Relaxed structures from a DFT study of Li on Zn's site in ZnInGaO4 (R3m)

They can include metastable forms and reference structures, such as a clean host or a free molecule. Learned potentials proposed many of the starting structures, and made any amorphous part.

A periodic cell (Ga9In9LiO36Zn8, charge -1), relaxed in r2SCAN:
63
Lattice="-4.966 -8.6013 0 4.966 -8.6013 0 -1.6553 -4.7785 8.5883" pbc="T T T"
Li -0.003 -17.19 0.011
O -1.659 -12.431 0.546
O 1.658 -12.429 0.549
O 0.003 -9.552 0.547
O -0.004 -15.277 0.561
O -3.295 -9.565 0.555
O 3.291 -9.565 0.564
O -1.658 -6.689 0.551
O 1.652 -6.69 0.556
O -0.002 -3.823 0.55
Ga 0.002 -15.297 2.486
O -1.667 -14.336 2.537
O 1.663 -14.333 2.519
Ga -1.659 -12.426 2.51
Ga 1.657 -12.426 2.516
O -3.314 -11.478 2.521
O -0.002 -11.468 2.495
O 3.312 -11.48 2.518
Ga -3.319 -9.554 2.477
Ga 0 -9.554 2.51
Ga 3.315 -9.558 2.486
O -1.65 -8.595 2.52
O 1.649 -8.591 2.542
Ga -1.657 -6.688 2.523
Ga 1.648 -6.686 2.529
O -0.004 -5.732 2.496
Ga -0.002 -3.823 2.524
O -0.003 -17.201 2.553
O -1.669 -18.179 4.463
O -3.337 -15.274 4.488
O 0.011 -15.269 4.463
O -4.963 -12.43 4.476
O -1.65 -12.416 4.466
O 1.643 -12.416 4.469
O -3.298 -9.562 4.451
O -0.005 -9.564 4.467
O -1.649 -6.688 4.476
In -0.004 -17.199 5.494
In -1.655 -14.333 5.53
In -3.311 -11.464 5.532
In -0.001 -11.466 5.548
In -1.659 -8.6 5.533
In 1.654 -8.6 5.529
In 1.669 -14.323 5.575
In 3.308 -11.484 5.575
In -0.024 -5.718 5.605
O -1.652 -16.249 6.593
O -3.293 -13.368 6.607
O -0.016 -13.374 6.606
O -4.957 -10.494 6.596
O -1.659 -10.51 6.606
O 1.644 -10.5 6.606
O -3.322 -7.662 6.596
O -0.001 -7.664 6.608
O -1.666 -4.771 6.628
Zn -3.289 -19.139 8.581
Zn -0.027 -19.134 8.573
Zn -4.974 -16.22 8.582
Zn -1.653 -16.249 8.572
Zn 1.658 -16.217 8.574
Zn -3.337 -13.387 8.581
Zn 0.031 -13.387 8.58
Zn -1.659 -10.512 8.579

A periodic cell (Ga9In9LiO36Zn8, charge +1), relaxed in r2SCAN:
63
Lattice="-4.966 -8.6013 0 4.966 -8.6013 0 -1.6553 -4.7785 8.5883" pbc="T T T"
Zn 1.598 -14.351 0.026
Zn 3.295 -11.411 0.026
Zn -0.008 -5.73 0.034
Li 4.722 -8.458 0.264
O -0.065 -15.181 0.584
O -1.704 -12.363 0.56
O 1.651 -12.422 0.557
O 3.181 -9.557 0.584
O -0.08 -9.546 0.56
O -1.678 -6.675 0.563
O 1.655 -6.69 0.55
O -0.024 -3.811 0.564
O 0.044 -17.227 2.368
O -3.342 -11.327 2.389
O -1.794 -8.641 2.39
Ga -0.024 -15.272 2.482
Ga -1.665 -12.383 2.51
Ga 1.68 -12.437 2.516
Ga -0.04 -9.567 2.51
Ga 3.283 -9.543 2.481
Ga -1.671 -6.691 2.524
Ga 1.658 -6.69 2.499
O -0.008 -5.728 2.536
Ga -0.006 -3.807 2.524
O -1.681 -14.291 2.562
O 1.658 -14.333 2.574
O 0.037 -11.489 2.557
O 3.311 -11.47 2.576
O 1.604 -8.6 2.561
Ga -3.379 -9.517 2.83
O -1.585 -18.113 4.438
O -0.002 -15.373 4.439
O -3.267 -15.317 4.449
O -4.937 -12.438 4.512
O -1.678 -12.366 4.455
O -0.061 -9.565 4.455
O -1.629 -6.707 4.512
O 1.775 -12.493 4.568
O -3.316 -9.554 4.653
In 1.623 -14.421 5.484
In -1.625 -14.343 5.476
In 0.021 -11.479 5.532
In 3.368 -11.395 5.48
In 1.678 -8.624 5.477
In 0.114 -5.799 5.511
In -0.015 -17.193 5.683
In -3.279 -11.494 5.671
In -1.617 -8.615 5.67
O -1.667 -16.239 6.615
O -3.204 -13.407 6.583
O 0.042 -13.409 6.563
O -4.983 -10.544 6.642
O 1.703 -10.533 6.562
O 0.077 -7.723 6.583
O -3.292 -7.615 6.642
O -1.608 -10.539 6.661
O -1.127 -5.086 7.119
O -5.284 -14.152 8.372
Zn -0.057 -13.385 8.549
Zn -3.367 -13.343 8.537
Zn 1.632 -10.462 8.549
Zn -0.059 -7.618 8.538
Zn -1.667 -16.241 8.579

A periodic cell (Ga9In9LiO36Zn8, charge +3, atomic moments summing to 1.8 μB), relaxed in r2SCAN:
63
Lattice="-4.966 -8.6013 0 4.966 -8.6013 0 -1.6553 -4.7785 8.5883" pbc="T T T"
Zn -0.017 -5.725 0.03
Li -0.255 -17.053 0.383
O 1.676 -12.436 0.539
O -1.698 -6.665 0.546
O 1.652 -6.687 0.514
O -0.044 -3.799 0.546
O -0.045 -15.191 0.578
O -1.658 -12.413 0.559
O -0.01 -9.56 0.559
O 3.202 -9.567 0.579
O 0.05 -17.231 2.368
O -3.339 -11.342 2.355
O -1.779 -8.639 2.356
Ga -0.034 -15.278 2.497
O -1.689 -14.306 2.514
Ga -1.657 -12.399 2.535
Ga 1.675 -12.435 2.52
O 0.036 -11.489 2.522
Ga -0.022 -9.567 2.535
Ga 3.282 -9.533 2.499
O 1.614 -8.587 2.515
Ga -1.677 -6.687 2.529
Ga 1.654 -6.689 2.503
O -0.012 -5.727 2.485
Ga -0.014 -3.805 2.53
O 1.65 -14.337 2.582
O 3.309 -11.462 2.583
Ga -3.361 -9.528 2.817
O -1.612 -18.061 4.427
O -0.062 -15.378 4.425
O -3.27 -15.314 4.447
O -4.968 -12.455 4.523
O -1.692 -12.378 4.466
O -0.059 -9.548 4.466
O -1.63 -6.672 4.522
O 1.739 -12.472 4.55
O -3.326 -9.549 4.647
In 1.55 -14.417 5.379
In 3.329 -11.338 5.38
In -1.646 -14.342 5.511
In 1.665 -8.604 5.511
In 0.114 -5.8 5.468
In -0.002 -11.467 5.555
In -0.028 -17.185 5.679
In -3.299 -11.485 5.662
In -1.635 -8.602 5.662
O -1.677 -16.233 6.637
O -3.256 -13.403 6.611
O 0.028 -13.403 6.564
O -5.024 -10.555 6.623
O 1.69 -10.523 6.564
O 0.048 -7.681 6.613
O -3.302 -7.572 6.624
O -1.637 -10.522 6.668
O -0.988 -5.169 7.373
O -5.23 -14.182 8.438
Zn -0.019 -13.379 8.536
Zn -3.194 -13.303 8.548
Zn 1.645 -10.495 8.537
Zn -0.009 -7.783 8.549
Zn -0.065 -19.118 8.584
Zn -1.657 -16.244 8.585
Zn 1.627 -16.186 8.584

A periodic cell (Ga9In9LiO36Zn8, atomic moments summing to 0.9 μB), relaxed in r2SCAN:
63
Lattice="-4.966 -8.6013 0 4.966 -8.6013 0 -1.6553 -4.7785 8.5883" pbc="T T T"
O -1.657 -12.432 0.54
O 1.662 -12.429 0.541
O -3.28 -9.574 0.546
O 0.006 -9.553 0.539
O -1.659 -6.69 0.542
O -0.003 -3.82 0.542
O -0.005 -15.265 0.558
O 3.28 -9.568 0.559
O 1.655 -6.69 0.55
O -0.003 -17.203 2.525
Ga 0 -15.296 2.503
O -1.667 -14.336 2.515
O 1.663 -14.334 2.498
Ga -1.658 -12.426 2.524
Ga 1.657 -12.426 2.53
O -3.314 -11.477 2.495
O -0.001 -11.469 2.472
O 3.312 -11.478 2.498
Ga -3.318 -9.554 2.494
Ga -0.001 -9.555 2.524
Ga 3.312 -9.557 2.505
O -1.651 -8.596 2.495
O 1.648 -8.592 2.517
Ga -1.657 -6.689 2.536
Ga 1.647 -6.686 2.54
O -0.006 -5.732 2.471
Ga -0.003 -3.823 2.537
O -1.666 -18.178 4.469
O -3.335 -15.276 4.488
O 0.012 -15.272 4.468
O -4.96 -12.429 4.479
O -1.652 -12.416 4.471
O 1.644 -12.417 4.474
O -3.299 -9.563 4.456
O -0.005 -9.563 4.471
O -1.648 -6.692 4.478
In -0.002 -17.2 5.509
In -1.655 -14.334 5.536
In -3.312 -11.464 5.543
In -1.659 -8.6 5.544
In 1.656 -8.6 5.535
In 1.67 -14.325 5.578
In -0.003 -11.465 5.551
In 3.31 -11.485 5.579
In -0.02 -5.721 5.606
O -1.653 -16.247 6.603
O -3.294 -13.37 6.616
O -0.013 -13.374 6.613
O -4.959 -10.496 6.606
O -1.659 -10.51 6.615
O 1.645 -10.502 6.614
O -3.321 -7.658 6.606
O 0.001 -7.664 6.616
O -1.665 -4.773 6.629
Zn -0.027 -19.13 8.575
Zn -1.654 -16.248 8.572
Zn 1.655 -16.216 8.576
Zn -3.333 -13.384 8.581
Zn 0.023 -13.381 8.575
Li 3.299 -13.365 8.578
Zn -1.66 -10.511 8.58
Zn 1.669 -10.532 8.576
Zn -0.008 -7.625 8.581

A periodic cell (Ga9In9LiO36Zn8, charge +2, atomic moments summing to 0.9 μB), relaxed in r2SCAN:
63
Lattice="-4.966 -8.6013 0 4.966 -8.6013 0 -1.6553 -4.7785 8.5883" pbc="T T T"
Zn -0.015 -5.726 0.03
Li -0.229 -17.07 0.386
O 1.671 -12.434 0.547
O 1.647 -6.686 0.525
O -0.048 -15.201 0.581
O -1.663 -12.396 0.57
O -0.031 -9.564 0.569
O 3.209 -9.56 0.581
O -1.696 -6.677 0.554
O -0.032 -3.795 0.554
O 0.058 -17.235 2.379
O -3.343 -11.34 2.397
O -1.782 -8.635 2.4
Ga -0.036 -15.273 2.474
O -1.692 -14.297 2.538
Ga -1.657 -12.396 2.531
Ga 1.675 -12.435 2.496
Ga -0.026 -9.568 2.531
Ga 3.276 -9.534 2.474
O 1.603 -8.587 2.537
Ga -1.679 -6.684 2.518
Ga 1.651 -6.687 2.479
O -0.018 -5.723 2.504
Ga -0.017 -3.804 2.517
O 1.651 -14.334 2.599
O 0.036 -11.488 2.552
O 3.308 -11.463 2.599
Ga -3.362 -9.527 2.827
O -1.612 -18.058 4.415
O -0.063 -15.379 4.415
O -3.278 -15.311 4.442
O -4.974 -12.457 4.527
O -1.693 -12.371 4.467
O -0.065 -9.55 4.468
O -1.631 -6.666 4.528
O 1.744 -12.475 4.553
O -3.331 -9.545 4.654
In 1.545 -14.416 5.368
In 3.326 -11.331 5.367
In -1.647 -14.343 5.494
In 1.665 -8.605 5.496
In 0.11 -5.798 5.463
In -0.002 -11.467 5.554
In -0.034 -17.184 5.678
In -3.302 -11.482 5.659
In -1.638 -8.601 5.66
O -1.68 -16.231 6.626
O -3.251 -13.4 6.598
O 0.021 -13.405 6.553
O -5.027 -10.555 6.609
O 1.688 -10.517 6.553
O 0.048 -7.685 6.602
O -3.304 -7.57 6.61
O -1.641 -10.52 6.66
O -0.958 -5.18 7.389
O -5.185 -14.206 8.44
Zn -0.015 -13.379 8.538
Zn -3.19 -13.297 8.539
Zn 1.647 -10.502 8.538
Zn -0.01 -7.79 8.544
Zn -0.068 -19.124 8.579
Zn -1.647 -16.252 8.582
Zn 1.63 -16.182 8.579

A periodic cell (Ga9In9LiO36Zn8, charge +1), relaxed in r2SCAN:
63
Lattice="-4.966 -8.6013 0 4.966 -8.6013 0 -1.6553 -4.7785 8.5883" pbc="T T T"
O -1.639 -12.416 0.517
O -0.075 -9.565 0.541
O -0.049 -3.826 0.523
O 1.604 -12.493 0.559
O 3.222 -9.605 0.592
O 1.615 -6.735 0.564
O -1.56 -6.622 0.584
O 0.591 -15.958 0.655
O -3.594 -8.674 0.666
O -1.518 -14.407 2.245
O -3.303 -11.298 2.212
O 1.66 -14.362 2.504
Ga 1.638 -12.454 2.531
Ga -1.632 -12.406 2.477
O 0.002 -11.453 2.507
O 3.287 -11.513 2.505
Ga -0.026 -9.55 2.534
Ga 3.24 -9.602 2.526
O -1.666 -8.597 2.47
O 1.612 -8.601 2.53
Ga -1.606 -6.666 2.53
Ga 1.69 -6.704 2.528
O 0.062 -5.691 2.544
Ga 0.004 -3.777 2.497
Ga 0.07 -15.389 2.614
Ga -3.361 -9.438 2.612
O -0.101 -17.26 2.801
O -1.732 -12.462 4.387
O -4.895 -12.353 4.424
O -3.258 -15.266 4.462
O -0.016 -15.248 4.513
O 1.619 -12.43 4.467
O -3.273 -9.583 4.51
O 3.214 -9.629 4.51
O -0.022 -9.544 4.501
O -1.634 -6.717 4.459
In -0.038 -17.228 5.485
In -0.012 -11.48 5.5
In 0.001 -5.698 5.489
In -1.661 -14.331 5.605
In 1.652 -14.338 5.553
In -3.314 -11.461 5.589
In 3.3 -11.499 5.556
In -1.662 -8.586 5.585
In 1.646 -8.605 5.554
O -1.66 -4.796 6.515
O -1.664 -16.261 6.596
O -3.329 -13.371 6.631
O -0.031 -13.35 6.611
O -4.985 -10.515 6.622
O -1.634 -10.529 6.596
O -3.344 -7.662 6.598
O 1.642 -10.538 6.671
O 0.012 -7.592 6.656
Li 3.008 -13.56 8.332
Zn -1.626 -16.237 8.547
Zn -1.624 -10.501 8.55
Zn 1.579 -16.251 8.568
Zn -0.034 -13.426 8.58
Zn -3.292 -13.268 8.586
Zn -4.87 -10.544 8.565
Zn 1.458 -10.457 8.566
Zn -0.033 -7.799 8.568

A periodic cell (Ga25In25LiO100Zn24, charge -1), relaxed in r2SCAN:
175
Lattice="-8.2766 -4.7785 8.5883 0 9.557 8.5883 -8.2766 4.7785 -8.5883" pbc="T T T"
Ga -9.922 3.826 -6.109
Ga -6.628 3.826 -6.109
Ga -8.275 6.679 -6.109
O -8.275 4.777 -6.04
O -9.947 3.815 -4.128
O -6.608 3.815 -4.127
O -8.278 6.706 -4.128
In -9.934 1.912 -3.054
In -6.621 1.912 -3.055
In -11.588 4.777 -3.055
In -8.277 4.778 -3.095
In -4.967 4.778 -3.055
In -9.932 7.646 -3.054
In -6.623 7.647 -3.054
In -13.244 1.91 -3.04
In -3.311 1.911 -3.04
In -8.277 10.513 -3.04
O -11.586 2.869 -1.985
O -8.278 2.873 -1.997
O -4.97 2.869 -1.985
O -9.928 5.731 -1.996
O -6.628 5.731 -1.996
O -8.278 8.598 -1.984
Zn -11.59 2.866 -0.017
Zn -8.276 2.87 -0.028
Zn -4.962 2.865 -0.017
Zn -9.93 5.732 -0.028
Zn -6.623 5.731 -0.028
Zn -8.277 8.603 -0.017
O -13.233 1.918 0.553
O -9.928 1.915 0.55
O -6.624 1.914 0.551
O -3.319 1.916 0.552
O -11.584 4.781 0.551
O -8.277 4.778 0.551
O -4.97 4.78 0.551
O -9.932 7.64 0.551
O -6.622 7.64 0.55
O -8.277 10.5 0.553
Ga -11.589 -0.951 2.519
Ga -8.275 -0.962 2.529
Ga -4.96 -0.952 2.519
O -13.232 0.011 2.523
O -9.926 0.001 2.506
O -6.623 0 2.507
O -3.318 0.01 2.525
Ga -13.236 1.915 2.518
Ga -9.928 1.91 2.521
Ga -6.622 1.91 2.521
Ga -3.315 1.913 2.518
O -14.883 2.868 2.524
O -11.576 2.872 2.508
O -8.275 2.868 2.505
O -4.974 2.872 2.508
O -1.668 2.868 2.523
Ga -14.894 4.771 2.519
Ga -11.585 4.78 2.521
Ga -8.275 4.777 2.52
Ga -4.965 4.779 2.521
Ga -1.656 4.771 2.519
O -13.238 5.736 2.506
O -9.928 5.731 2.505
O -6.622 5.731 2.505
O -3.312 5.735 2.507
Ga -13.247 7.648 2.529
Ga -9.932 7.642 2.521
Ga -6.618 7.642 2.521
Ga -3.304 7.647 2.529
O -11.587 8.596 2.507
O -8.275 8.588 2.508
O -4.964 8.596 2.505
Ga -11.579 10.512 2.519
Ga -8.276 10.504 2.518
Ga -4.971 10.512 2.519
O -9.925 11.454 2.525
O -6.626 11.454 2.523
O -11.583 -0.956 4.472
O -8.277 -0.969 4.481
O -4.972 -0.957 4.473
O -13.234 1.918 4.476
O -9.93 1.911 4.475
O -6.625 1.91 4.475
O -3.321 1.917 4.476
O -14.897 4.783 4.472
O -11.587 4.782 4.475
O -8.277 4.779 4.476
O -4.967 4.782 4.475
O -1.657 4.783 4.472
O -9.935 7.643 4.475
O -6.62 7.643 4.475
O -13.255 7.652 4.48
O -3.3 7.652 4.481
O -11.591 10.509 4.472
O -8.278 10.501 4.476
O -4.964 10.509 4.472
In -9.931 -0.005 5.549
In -6.624 -0.006 5.549
In -11.587 2.868 5.549
In -4.968 2.868 5.55
In -13.247 5.738 5.548
In -3.307 5.738 5.549
In -11.593 8.603 5.548
In -8.278 8.6 5.549
In -4.961 8.603 5.548
In -8.278 -2.891 5.587
In -8.277 2.865 5.55
In -9.935 5.736 5.55
In -6.62 5.735 5.55
In -14.918 8.612 5.592
In -1.636 8.613 5.588
O -9.942 -1.905 6.611
O -6.613 -1.906 6.613
O -11.588 0.957 6.607
O -8.278 0.956 6.612
O -4.966 0.956 6.607
O -13.243 3.822 6.607
O -9.931 3.824 6.613
O -6.624 3.824 6.613
O -3.312 3.822 6.607
O -14.898 6.678 6.613
O -11.588 6.69 6.611
O -8.278 6.688 6.613
O -4.967 6.69 6.612
O -1.655 6.679 6.613
O -13.233 9.562 6.613
O -9.932 9.557 6.607
O -6.623 9.557 6.607
O -3.322 9.562 6.611
Li -8.276 -4.772 8.589
Zn -9.906 -1.943 8.587
Zn -6.646 -1.942 8.587
Zn -8.277 0.941 8.583
Zn -11.585 0.951 8.576
Zn -4.968 0.952 8.575
Zn -13.245 3.825 8.575
Zn -9.932 3.822 8.583
Zn -6.621 3.823 8.583
Zn -3.309 3.825 8.576
Zn -14.912 6.724 8.589
Zn -11.599 6.697 8.582
Zn -8.276 6.69 8.583
Zn -4.953 6.697 8.583
Zn -1.641 6.726 8.588
Zn -13.279 9.552 8.589
Zn -9.935 9.558 8.575
Zn -6.616 9.557 8.576
Zn -3.271 9.55 8.587
O -8.276 -2.853 9.148
O -9.938 -0.004 9.14
O -6.615 -0.004 9.14
O -11.588 2.865 9.142
O -8.277 2.861 9.139
O -4.965 2.866 9.141
O -13.248 5.729 9.14
O -9.936 5.737 9.139
O -6.616 5.737 9.139
O -3.304 5.729 9.14
O -14.882 8.592 9.149
O -11.586 8.608 9.14
O -8.276 8.603 9.142
O -4.966 8.608 9.14
O -1.67 8.592 9.149
O -8.275 0.949 11.088
Ga -8.275 2.862 11.115
O -9.927 3.823 11.081
O -6.623 3.824 11.077
Ga -9.935 5.736 11.114
Ga -6.616 5.735 11.115
O -11.591 6.692 11.087
O -8.275 6.685 11.081
O -4.959 6.691 11.088
O -8.277 2.856 13.059
O -9.942 5.74 13.058
O -6.612 5.739 13.059
O -8.277 4.778 15.199

A periodic cell (Ga25In25LiO100Zn24, charge +1), relaxed in r2SCAN:
175
Lattice="-8.2766 -4.7785 8.5883 0 9.557 8.5883 -8.2766 4.7785 -8.5883" pbc="T T T"
O -8.218 4.75 -6.168
Ga -9.943 3.823 -6.065
Ga -8.277 6.707 -6.065
Ga -6.663 3.851 -5.751
O -9.879 3.848 -4.109
O -8.268 6.639 -4.109
O -6.614 3.823 -3.925
In -9.904 1.918 -3.064
In -6.609 7.625 -3.065
In -13.21 1.903 -3.028
In -3.297 1.907 -3.034
In -11.582 4.778 -3.048
In -9.924 7.648 -3.049
In -8.249 10.496 -3.029
In -6.608 1.893 -2.896
In -8.295 4.794 -2.907
In -4.94 4.782 -2.897
O -11.559 2.871 -1.984
O -8.262 8.582 -1.984
O -4.919 2.844 -1.913
O -8.291 2.854 -1.921
O -9.954 5.752 -1.945
O -6.613 5.76 -1.921
Zn -6.627 -0.016 0.044
Zn -3.322 0.004 0.013
Zn -11.582 2.859 -0.014
Zn -8.288 2.857 0.047
Zn -1.659 2.882 0.012
Zn -13.234 5.721 0.012
Zn -9.931 5.74 0.023
Zn -6.613 5.756 0.047
Zn -11.566 8.611 0.012
Zn -8.262 8.61 -0.014
Zn -4.955 2.865 0.061
Li -0.187 0.114 0.324
O -13.25 1.91 0.55
O -9.945 1.885 0.569
O -6.621 1.903 0.575
O -3.297 1.909 0.59
O -11.576 4.761 0.565
O -8.268 4.779 0.567
O -4.952 4.79 0.574
O -9.907 7.654 0.565
O -6.601 7.676 0.569
O -8.276 10.528 0.551
O -13.358 -0.071 2.368
O -6.613 11.61 2.368
Ga -11.618 -0.973 2.523
Ga -8.292 -0.949 2.53
O -9.966 -0.02 2.519
O -6.632 -0.003 2.52
Ga -13.257 1.887 2.518
Ga -9.942 1.895 2.532
Ga -6.622 1.911 2.549
O -11.6 2.839 2.518
O -14.879 2.862 2.549
O -8.285 2.86 2.511
O -4.971 2.876 2.517
Ga -14.881 4.774 2.531
Ga -11.57 4.758 2.524
Ga -8.265 4.778 2.536
Ga -4.958 4.789 2.548
O -13.219 5.72 2.511
O -9.919 5.733 2.511
O -6.614 5.751 2.511
O -3.306 5.754 2.52
Ga -13.207 7.63 2.52
Ga -9.902 7.649 2.525
Ga -6.608 7.669 2.533
Ga -3.317 7.665 2.529
O -11.559 8.597 2.511
O -8.254 8.633 2.518
O -4.961 8.645 2.518
Ga -11.57 10.51 2.531
Ga -8.258 10.544 2.519
Ga -4.963 10.553 2.523
O -9.913 11.463 2.55
Ga -4.972 -0.961 2.555
O -3.331 0.01 2.59
Ga -3.312 1.918 2.559
O -1.669 2.887 2.59
Ga -1.647 4.794 2.554
O -4.984 -0.97 4.506
O -11.63 -0.944 4.483
O -8.278 -0.916 4.483
O -13.226 1.827 4.474
O -9.922 1.903 4.483
O -6.614 1.916 4.497
O -3.322 1.923 4.512
O -11.548 4.747 4.472
O -14.878 4.756 4.472
O -8.253 4.77 4.484
O -4.961 4.778 4.496
O -1.647 4.808 4.505
O -13.164 7.605 4.466
O -9.881 7.635 4.472
O -6.605 7.648 4.483
O -3.341 7.635 4.483
O -11.554 10.515 4.473
O -8.192 10.547 4.474
O -4.994 10.549 4.483
In -8.23 -2.783 5.537
In -11.571 2.847 5.545
In -13.191 5.685 5.526
In -14.768 8.531 5.541
In -1.7 8.526 5.537
In -11.516 8.588 5.527
In -8.247 8.604 5.545
In -9.931 0.01 5.559
In -6.608 0.02 5.582
In -8.266 2.865 5.566
In -4.961 2.87 5.588
In -9.9 5.72 5.55
In -6.609 5.734 5.567
In -3.316 5.721 5.582
In -4.97 8.602 5.559
O -9.905 -1.926 6.61
O -6.612 -1.917 6.626
O -8.275 0.955 6.635
O -4.956 0.951 6.635
O -13.219 3.783 6.602
O -9.919 3.815 6.62
O -6.617 3.825 6.636
O -3.296 3.824 6.635
O -14.827 6.591 6.568
O -11.546 6.671 6.602
O -8.259 6.69 6.621
O -4.96 6.696 6.635
O -1.641 6.692 6.626
O -3.28 9.548 6.61
O -13.118 9.552 6.568
O -9.882 9.563 6.603
O -11.55 0.96 6.656
O -6.602 9.528 6.657
O -15.158 8.755 8.406
Zn -14.93 6.684 8.518
Zn -13.252 9.594 8.519
Zn -6.665 -1.93 8.602
Zn -11.57 0.977 8.631
Zn -8.267 0.966 8.606
Zn -9.91 3.828 8.583
Zn -6.609 3.824 8.6
Zn -13.234 3.85 8.572
Zn -11.561 6.678 8.56
Zn -8.264 6.679 8.583
Zn -4.965 6.687 8.607
Zn -1.655 6.747 8.601
Zn -9.95 9.541 8.573
O -13.246 5.783 9.145
O -11.63 8.585 9.146
O -8.312 -2.785 9.197
O -9.92 0.015 9.179
O -6.621 -0.001 9.163
O -11.576 2.902 9.163
O -8.267 2.882 9.184
O -4.954 2.866 9.155
O -9.919 5.734 9.177
O -6.625 5.729 9.185
O -3.304 5.744 9.163
O -8.298 8.584 9.164
O -4.97 8.593 9.181
O -1.74 8.6 9.198
Ga -8.257 2.878 11.149
Ga -9.897 5.721 11.141
O -8.26 0.98 11.152
O -9.92 3.825 11.164
O -6.594 3.813 11.154
Ga -6.617 5.721 11.151
O -11.543 6.668 11.176
O -8.267 6.688 11.165
O -4.974 6.673 11.153
O -8.256 2.922 13.143
O -6.654 5.697 13.144
O -9.826 5.678 13.186
O -7.692 4.444 15.775

A periodic cell (Ga25In25LiO100Zn24, charge +2, atomic moments summing to 0.9 μB), relaxed in r2SCAN:
175
Lattice="-8.2766 -4.7785 8.5883 0 9.557 8.5883 -8.2766 4.7785 -8.5883" pbc="T T T"
O -8.215 4.746 -6.172
Ga -9.951 3.817 -6.055
Ga -8.278 6.713 -6.056
Ga -6.654 3.843 -5.755
O -9.889 3.845 -4.106
O -8.272 6.644 -4.106
O -6.617 3.822 -3.934
In -9.915 1.92 -3.065
In -11.59 4.784 -3.05
In -9.936 7.649 -3.051
In -6.618 7.63 -3.065
In -13.23 1.915 -3.031
In -3.316 1.917 -3.025
In -8.271 10.503 -3.031
In -6.619 1.899 -2.891
In -8.304 4.797 -2.91
In -4.952 4.786 -2.891
O -11.579 2.87 -1.989
O -9.965 5.756 -1.954
O -8.272 8.597 -1.989
O -4.931 2.849 -1.91
O -8.303 2.858 -1.928
O -6.625 5.765 -1.928
Zn -13.069 0.085 -0.067
Zn -6.605 11.278 -0.066
Zn -6.618 -0.012 0.045
Zn -3.325 -0.004 0.007
Zn -11.58 2.888 -0.022
Zn -8.294 2.865 0.042
Zn -9.949 5.746 0.013
Zn -3.297 5.74 0.045
Zn -6.626 5.753 0.042
Zn -8.289 8.588 -0.022
Zn -4.956 2.863 0.066
Li -0.237 0.139 0.427
O -13.261 1.918 0.537
O -8.29 10.528 0.537
O -9.957 1.89 0.558
O -6.63 1.906 0.563
O -3.292 1.903 0.582
O -11.596 4.775 0.56
O -8.287 4.787 0.556
O -4.963 4.792 0.563
O -9.931 7.658 0.56
O -6.614 7.681 0.558
O -13.352 -0.078 2.331
O -6.606 11.604 2.33
Ga -11.609 -0.975 2.535
Ga -8.287 -0.932 2.514
O -9.966 -0.011 2.504
O -6.628 0.006 2.501
Ga -13.265 1.89 2.519
Ga -9.951 1.903 2.525
Ga -6.63 1.919 2.538
O -11.613 2.843 2.502
O -14.883 2.873 2.545
O -8.294 2.865 2.497
O -4.975 2.875 2.501
Ga -14.895 4.785 2.531
Ga -11.585 4.763 2.518
Ga -8.282 4.784 2.522
Ga -4.973 4.787 2.538
O -13.234 5.725 2.508
O -9.937 5.739 2.505
O -3.316 5.74 2.501
O -6.626 5.754 2.497
Ga -13.214 7.632 2.51
Ga -3.334 7.646 2.514
Ga -9.916 7.655 2.518
Ga -6.621 7.67 2.524
O -11.573 8.604 2.508
O -8.267 8.638 2.502
O -4.971 8.639 2.504
Ga -11.59 10.513 2.531
Ga -8.267 10.546 2.519
Ga -4.958 10.543 2.535
O -9.927 11.457 2.545
Ga -4.976 -0.956 2.552
O -3.331 0.009 2.588
Ga -3.317 1.918 2.554
O -1.67 2.884 2.588
Ga -1.656 4.791 2.552
O -4.998 -0.958 4.506
O -11.639 -0.936 4.485
O -8.284 -0.855 4.463
O -13.24 1.821 4.464
O -9.937 1.91 4.474
O -6.622 1.924 4.486
O -3.332 1.927 4.506
O -11.564 4.748 4.464
O -14.889 4.774 4.481
O -8.266 4.775 4.468
O -4.975 4.776 4.485
O -1.666 4.812 4.505
O -13.156 7.598 4.463
O -9.892 7.644 4.464
O -3.399 7.605 4.463
O -6.62 7.654 4.474
O -11.577 10.511 4.481
O -5.007 10.55 4.485
O -8.196 10.558 4.464
In -8.266 -2.72 5.443
In -1.775 8.522 5.443
In -11.583 2.85 5.536
In -8.278 2.873 5.548
In -13.197 5.686 5.531
In -9.911 5.724 5.533
In -6.625 5.735 5.548
In -14.758 8.523 5.486
In -11.52 8.589 5.531
In -8.258 8.61 5.536
In -9.948 0.031 5.563
In -6.613 0.039 5.587
In -4.973 2.874 5.58
In -3.337 5.711 5.587
In -4.998 8.602 5.563
O -9.911 -1.913 6.599
O -6.65 -1.924 6.613
O -8.284 0.97 6.631
O -4.964 0.958 6.632
O -13.231 3.787 6.6
O -9.931 3.821 6.608
O -6.631 3.831 6.625
O -3.309 3.823 6.632
O -14.842 6.631 6.589
O -11.555 6.674 6.602
O -8.272 6.693 6.608
O -4.98 6.692 6.631
O -1.656 6.725 6.613
O -13.162 9.542 6.588
O -3.297 9.543 6.599
O -9.894 9.568 6.6
O -11.565 0.969 6.657
O -6.62 9.534 6.657
O -15.864 9.162 7.396
O -15.133 8.74 8.464
Zn -9.933 -1.894 8.594
Zn -6.676 -1.91 8.594
Zn -8.278 0.976 8.597
Zn -4.975 0.956 8.597
Zn -13.222 3.803 8.569
Zn -9.908 3.821 8.56
Zn -6.625 3.829 8.582
Zn -3.313 3.836 8.596
Zn -11.536 6.662 8.554
Zn -8.261 6.674 8.56
Zn -4.983 6.685 8.597
Zn -1.68 6.741 8.593
Zn -9.904 9.551 8.569
O -13.201 5.744 9.146
O -11.575 8.564 9.146
O -8.309 -2.79 9.197
O -9.915 0.014 9.177
O -6.637 0.009 9.162
O -11.56 2.894 9.159
O -8.274 2.889 9.193
O -4.979 2.878 9.154
O -9.902 5.719 9.185
O -6.638 5.725 9.194
O -3.324 5.749 9.162
O -8.285 8.568 9.159
O -4.968 8.584 9.178
O -1.736 8.596 9.197
Ga -8.266 2.883 11.146
Ga -9.903 5.72 11.132
Ga -6.628 5.722 11.147
O -8.273 0.992 11.174
O -9.935 3.817 11.217
O -6.603 3.816 11.195
O -11.548 6.669 11.171
O -8.271 6.7 11.217
O -4.994 6.673 11.174
O -8.262 2.947 13.174
O -9.856 5.693 13.176
O -6.681 5.685 13.175
